Relaxed structures from a DFT study of C on Al's site in Al2O3 (R-3c); C relaxed off the site

They can include metastable forms, forms that only their symmetry keeps from distorting, and reference structures, such as a clean host or a free molecule. Many lattices were held, and may come from another functional.

A supercell with the defect (31 Al, 1 C and 48 O atoms, charge +1), relaxed in r2SCAN:
80
Lattice="-4.7539 -8.2341 0 -9.5079 0 0 -4.7539 -2.7447 -8.6536" pbc="T T T"
Al -9.571 -8.198 -8.463
Al -7.127 -4.191 -8.463
Al -11.818 -4.078 -8.464
Al -14.259 -8.234 -8.384
O -8.846 -9.854 -7.594
O -13.256 -9.629 -7.573
O -15.968 -8.403 -7.572
O -11.167 -8.357 -7.571
O -8.799 -6.776 -7.574
O -13.553 -6.665 -7.572
O -10.974 -5.456 -7.574
O -6.19 -5.494 -7.572
O -8.743 -4.232 -7.573
O -13.616 -3.875 -7.593
O -6.053 -2.734 -7.593
C -4.751 -2.743 -7.564
O -11.159 -2.614 -7.571
Al -7.155 -6.895 -6.72
Al -11.898 -6.822 -6.72
Al -9.463 -2.75 -6.72
Al -9.505 -5.489 -6.23
Al -16.614 -9.689 -6.147
Al -11.822 -9.545 -6.147
Al -14.342 -5.468 -6.147
O -14.938 -9.724 -5.413
O -7.883 -8.163 -5.443
O -12.631 -8.078 -5.414
O -15.21 -6.902 -5.413
O -10.444 -6.841 -5.405
O -12.631 -5.56 -5.442
O -7.865 -5.627 -5.405
O -10.207 -4.001 -5.405
O -8.002 -2.747 -5.442
O -10.293 -9.645 -5.288
O -5.513 -4.094 -5.288
O -12.71 -2.73 -5.288
Al -14.259 -8.234 -4.57
Al -9.516 -8.231 -4.549
Al -11.874 -4.109 -4.549
Al -7.125 -4.128 -4.549
Al -4.751 -2.744 -4.253
Al -7.136 -6.87 -4.083
Al -11.886 -6.85 -4.083
Al -9.494 -2.746 -4.083
O -6.208 -8.253 -3.255
O -13.547 -6.961 -3.254
O -8.76 -1.25 -3.255
O -10.966 -8.183 -3.201
O -8.764 -6.971 -3.234
O -11.161 -5.387 -3.235
O -6.442 -5.406 -3.201
O -8.591 -4.105 -3.235
O -3.824 -4.124 -3.216
O -11.108 -2.875 -3.201
O -6.41 -2.857 -3.215
O -4.02 -1.25 -3.216
Al -9.505 -5.489 -2.414
Al -4.777 -5.475 -2.443
Al -7.103 -1.356 -2.443
Al -2.373 -1.401 -2.443
Al -14.259 -8.233 -1.966
Al -9.467 -8.252 -1.935
Al -11.917 -4.14 -1.935
Al -7.132 -4.074 -1.935
O -12.6 -8.318 -1.089
O -10.167 -6.763 -1.069
O -5.509 -6.757 -1.088
O -8.072 -5.425 -1.068
O -10.277 -4.281 -1.069
O -5.494 -4.223 -1.074
O -3.101 -2.65 -1.074
O -10.406 -1.394 -1.088
O -5.659 -1.362 -1.074
O -7.807 -8.344 -1.029
O -12.826 -5.532 -1.029
O -7.882 -2.592 -1.029
Al -11.789 -6.866 -0.307
Al -7.171 -6.778 -0.307
Al -9.557 -2.823 -0.307
Al -4.751 -2.744 -0.243

A supercell with the defect (63 Al, 1 C and 96 O atoms, charge +1), relaxed in r2SCAN:
160
Lattice="9.5079 -5.4894 -4.3268 0 10.9788 -4.3268 9.5079 5.4894 4.3268" pbc="T T T"
O 10.153 4.359 -7.613
O 8.207 5.496 -7.613
C 9.508 5.49 -7.582
O 10.164 6.613 -7.613
Al 9.436 2.768 -6.145
Al 11.9 6.788 -6.145
Al 7.187 6.912 -6.145
O 11.138 0.119 -5.413
O 8.568 1.348 -5.403
O 6.399 2.627 -5.404
O 11.138 2.66 -5.438
O 6.242 5.492 -5.438
O 13.564 6.746 -5.403
O 4.041 6.763 -5.413
O 11.143 8.317 -5.438
O 6.391 8.374 -5.403
O 13.344 9.587 -5.413
O 8.745 4.146 -5.3
O 11.053 5.501 -5.3
O 8.725 6.822 -5.3
Al 9.499 0.004 -4.558
Al 4.762 8.24 -4.558
Al 14.263 8.225 -4.558
Al 7.136 4.115 -4.54
Al 11.884 4.123 -4.54
Al 9.503 8.23 -4.54
Al 9.508 5.49 -4.252
Al 9.442 -2.703 -4.142
Al 7.121 1.37 -4.076
Al 11.88 1.367 -4.083
Al 4.752 5.497 -4.083
Al 14.269 5.482 -4.076
Al 16.635 9.529 -4.142
Al 2.446 9.642 -4.142
Al 7.133 9.617 -4.076
Al 11.892 9.605 -4.082
O 7.856 -2.888 -3.252
O 12.531 -2.917 -3.255
O 0.716 7.075 -3.255
O 17.589 8.247 -3.252
O 3.079 11.109 -3.252
O 15.277 12.311 -3.255
O 5.489 -1.272 -3.246
O 10.221 -1.299 -3.249
O 8.051 -0.015 -3.249
O 12.795 -0.017 -3.242
O 10.231 1.249 -3.248
O 5.477 1.257 -3.248
O 14.989 1.25 -3.227
O 7.83 2.824 -3.199
O 12.615 2.84 -3.247
O 3.096 2.862 -3.227
O 5.66 4.124 -3.247
O 10.44 4.113 -3.228
O 15.189 4.115 -3.248
O 3.096 5.396 -3.242
O 7.85 5.371 -3.228
O 12.655 5.369 -3.199
O 5.474 6.984 -3.248
O 10.234 6.985 -3.228
O 15.003 6.98 -3.249
O 12.819 8.236 -3.248
O 3.273 8.266 -3.25
O 8.039 8.276 -3.199
O 5.47 9.503 -3.249
O 10.25 9.505 -3.247
O 15.03 9.501 -3.249
O 7.858 11.097 -3.248
O 12.633 11.089 -3.242
O 10.439 12.356 -3.227
Al 7.135 -1.368 -2.393
Al 11.869 -1.4 -2.401
Al 14.251 2.748 -2.409
Al 4.763 2.753 -2.409
Al 9.504 2.757 -2.417
Al 2.361 6.89 -2.401
Al 7.144 6.859 -2.417
Al 11.876 6.853 -2.417
Al 16.633 6.864 -2.393
Al 4.755 10.973 -2.393
Al 9.51 10.968 -2.409
Al 14.294 10.979 -2.401
Al 4.778 0 -1.949
Al 9.504 0 -1.911
Al 14.258 -0.01 -1.917
Al 2.37 4.126 -1.917
Al 7.138 4.127 -1.923
Al 11.873 4.118 -1.923
Al 16.627 4.138 -1.949
Al 4.755 8.238 -1.911
Al 9.513 8.223 -1.923
Al 14.264 8.231 -1.911
Al 7.119 12.331 -1.949
Al 11.896 12.353 -1.917
O 3.839 -1.36 -1.092
O 8.584 -1.366 -1.077
O 6.405 -0.101 -1.086
O 11.16 -0.126 -1.082
O 4.057 1.483 -1.098
O 8.788 1.479 -1.075
O 13.55 1.471 -1.061
O 10.973 2.733 -1.071
O 6.201 2.759 -1.071
O 15.703 2.772 -1.098
O 4.006 3.998 -1.061
O 8.782 3.999 -1.073
O 13.525 3.991 -1.071
O 18.274 4.006 -1.092
O 6.388 5.599 -1.071
O 11.162 5.607 -1.073
O 15.901 5.598 -1.086
O 3.818 6.866 -1.082
O 8.58 6.863 -1.073
O 13.341 6.872 -1.075
O 6.394 8.118 -1.075
O 11.162 8.136 -1.071
O 4.033 9.718 -1.077
O 8.797 9.718 -1.071
O 13.545 9.728 -1.082
O 6.218 10.972 -1.086
O 10.967 11 -1.061
O 8.763 12.214 -1.098
O 6.41 13.823 -1.092
O 15.95 -0.118 -1.046
O 1.43 2.714 -1.046
O 11.143 13.873 -1.046
Al 2.457 1.374 -0.306
Al 7.133 1.38 -0.257
Al 16.598 1.441 -0.306
Al 9.508 5.49 -0.279
Al 14.254 5.488 -0.257
Al 7.137 9.601 -0.257
Al 9.469 13.654 -0.306
Al 11.888 1.362 -0.238
Al 4.743 5.492 -0.238
Al 11.893 9.615 -0.238
Al 4.752 2.745 0.245
Al 9.514 2.738 0.226
Al 14.263 2.743 0.245
Al 7.122 6.86 0.226
Al 11.888 6.871 0.226
Al 9.509 10.981 0.245
O 5.662 1.372 1.081
O 7.861 2.628 1.076
O 12.625 2.628 1.102
O 5.471 4.22 1.102
O 10.242 4.228 1.075
O 8.048 5.484 1.075
O 12.81 5.494 1.076
O 10.233 6.756 1.075
O 7.853 8.347 1.076
O 10.427 9.62 1.102
O 7.865 10.879 1.081
Al 7.136 4.106 1.89
Al 11.892 4.127 1.89
Al 9.496 8.235 1.89
Al 9.508 5.49 2.339
O 8.608 4.095 3.224
O 11.165 5.408 3.224
O 8.75 6.966 3.224

A supercell with the defect (31 Al, 1 C and 48 O atoms, charge +1), relaxed in HSE06:
80
Lattice="-4.7509 -8.2288 0 -9.5018 0 0 -4.7509 -2.7429 -8.6486" pbc="T T T"
Al -9.568 -8.193 -8.463
Al -7.124 -4.189 -8.463
Al -11.813 -4.074 -8.463
Al -14.253 -8.228 -8.381
O -8.847 -9.854 -7.596
O -13.249 -9.623 -7.571
O -15.961 -8.399 -7.571
O -11.163 -8.352 -7.57
O -8.797 -6.773 -7.573
O -13.548 -6.661 -7.571
O -10.97 -5.452 -7.573
O -6.188 -5.491 -7.571
O -8.739 -4.23 -7.573
O -13.613 -3.866 -7.596
O -6.045 -2.733 -7.596
C -4.75 -2.742 -7.569
O -11.155 -2.612 -7.571
Al -7.154 -6.892 -6.721
Al -11.893 -6.817 -6.721
Al -9.459 -2.749 -6.721
Al -9.502 -5.486 -6.23
Al -16.605 -9.684 -6.144
Al -11.817 -9.538 -6.144
Al -14.337 -5.466 -6.144
O -14.93 -9.719 -5.413
O -7.88 -8.159 -5.444
O -12.626 -8.072 -5.414
O -15.203 -6.898 -5.413
O -10.441 -6.836 -5.406
O -12.627 -5.556 -5.443
O -7.862 -5.625 -5.406
O -10.203 -3.998 -5.406
O -7.999 -2.745 -5.443
O -10.29 -9.639 -5.286
O -5.512 -4.092 -5.286
O -12.704 -2.728 -5.286
Al -14.253 -8.229 -4.572
Al -9.513 -8.226 -4.55
Al -11.869 -4.107 -4.55
Al -7.124 -4.126 -4.55
Al -4.751 -2.743 -4.254
Al -7.134 -6.866 -4.083
Al -11.881 -6.846 -4.084
Al -9.49 -2.745 -4.083
O -6.207 -8.249 -3.257
O -13.542 -6.957 -3.256
O -8.757 -1.249 -3.257
O -10.962 -8.177 -3.203
O -8.761 -6.967 -3.236
O -11.156 -5.384 -3.236
O -6.441 -5.403 -3.203
O -8.589 -4.103 -3.236
O -3.823 -4.122 -3.216
O -11.103 -2.874 -3.202
O -6.409 -2.856 -3.216
O -4.02 -1.249 -3.216
Al -9.502 -5.486 -2.417
Al -4.778 -5.471 -2.447
Al -7.1 -1.355 -2.448
Al -2.374 -1.401 -2.447
Al -14.253 -8.228 -1.968
Al -9.463 -8.247 -1.937
Al -11.913 -4.138 -1.936
Al -7.13 -4.071 -1.936
O -12.594 -8.312 -1.093
O -10.162 -6.759 -1.071
O -5.51 -6.752 -1.093
O -8.07 -5.421 -1.07
O -10.273 -4.28 -1.071
O -5.493 -4.22 -1.077
O -3.101 -2.648 -1.077
O -10.402 -1.395 -1.093
O -5.658 -1.361 -1.077
O -7.804 -8.339 -1.031
O -12.821 -5.53 -1.031
O -7.88 -2.589 -1.031
Al -11.784 -6.862 -0.312
Al -7.169 -6.774 -0.312
Al -9.553 -2.822 -0.312
Al -4.751 -2.743 -0.247

A supercell with the defect (31 Al, 1 C and 48 O atoms, charge +1), relaxed in PBEsol:
80
Lattice="-4.7727 -8.2666 0 -9.5455 0 0 -4.7727 -2.7555 -8.6721" pbc="T T T"
Al -9.61 -8.232 -8.481
Al -7.157 -4.206 -8.482
Al -11.87 -4.094 -8.482
Al -14.318 -8.266 -8.4
O -8.883 -9.896 -7.613
O -13.307 -9.668 -7.59
O -16.036 -8.439 -7.59
O -11.215 -8.391 -7.591
O -8.838 -6.801 -7.594
O -13.611 -6.688 -7.59
O -11.018 -5.478 -7.594
O -6.216 -5.516 -7.592
O -8.781 -4.251 -7.593
O -13.675 -3.889 -7.613
C -4.772 -2.754 -7.584
O -6.078 -2.743 -7.613
O -11.207 -2.622 -7.592
Al -11.947 -6.85 -6.741
Al -7.185 -6.921 -6.742
Al -9.505 -2.762 -6.741
Al -16.683 -9.727 -6.162
Al -11.871 -9.584 -6.162
Al -14.401 -5.489 -6.162
Al -9.546 -5.511 -6.245
O -7.917 -8.194 -5.46
O -12.682 -5.583 -5.459
O -8.038 -2.759 -5.459
O -14.998 -9.765 -5.429
O -12.683 -8.108 -5.43
O -15.275 -6.93 -5.429
O -10.49 -6.868 -5.42
O -7.897 -5.652 -5.42
O -10.25 -4.015 -5.42
O -10.334 -9.686 -5.305
O -5.536 -4.108 -5.305
O -12.766 -2.741 -5.305
Al -14.318 -8.267 -4.587
Al -9.558 -8.263 -4.565
Al -11.923 -4.125 -4.565
Al -7.156 -4.146 -4.565
Al -4.773 -2.755 -4.264
Al -11.937 -6.876 -4.093
Al -7.167 -6.898 -4.093
Al -9.533 -2.757 -4.093
O -6.234 -8.287 -3.266
O -13.605 -6.99 -3.265
O -8.798 -1.253 -3.266
O -11.01 -8.212 -3.211
O -8.802 -7.001 -3.244
O -11.209 -5.407 -3.244
O -6.473 -5.427 -3.21
O -8.626 -4.122 -3.244
O -3.84 -4.138 -3.227
O -11.153 -2.889 -3.21
O -6.437 -2.871 -3.226
O -4.041 -1.255 -3.227
Al -4.8 -5.496 -2.456
Al -7.133 -1.361 -2.457
Al -2.386 -1.408 -2.456
Al -9.545 -5.511 -2.424
Al -14.318 -8.266 -1.97
Al -9.507 -8.285 -1.939
Al -11.967 -4.157 -1.939
Al -7.163 -4.09 -1.939
O -12.652 -8.353 -1.095
O -10.206 -6.789 -1.073
O -5.533 -6.783 -1.095
O -8.11 -5.444 -1.072
O -10.321 -4.302 -1.073
O -5.517 -4.242 -1.081
O -3.115 -2.658 -1.081
O -10.451 -1.4 -1.094
O -5.686 -1.368 -1.081
O -7.839 -8.379 -1.035
O -12.882 -5.555 -1.034
O -7.916 -2.6 -1.035
Al -11.839 -6.895 -0.314
Al -7.201 -6.806 -0.314
Al -9.598 -2.834 -0.315
Al -4.773 -2.756 -0.25
